Relaxed structures: RuGe

In RuGe, one Ge atom in 16 was replaced by Si or P. All runs used one cell of 32 atoms, in which the atoms and the lattice relaxed.

Si substituting for Ge in RuGe (P213), 1 in 16, relaxed in PBEsol (GPAW):
{"group": "R3", "cell": {"a": 13.652, "c": 8.336}, "sites": [["Ge", "9b", 0.0001, 0.5, 0.087], ["Ge", "9b", 0.025, 0.6374, 0.6368], ["Ge", "9b", 0.0255, 0.1375, 0.6384], ["Ge", "9b", 0.0284, 0.2201, 0.9722], ["Ge", "9b", 0.1918, 0.4711, 0.9693], ["Ru", "3a", 0, 0, 0.3739], ["Ru", "9b", 0.0006, 0.5008, 0.381], ["Ru", "9b", 0.043, 0.337, 0.207], ["Ru", "9b", 0.0436, 0.8376, 0.2055], ["Ru", "9b", 0.1253, 0.1215, 0.8768], ["Ru", "9b", 0.1642, 0.7069, 0.206], ["Si", "3a", 0, 0, 0.086]]}
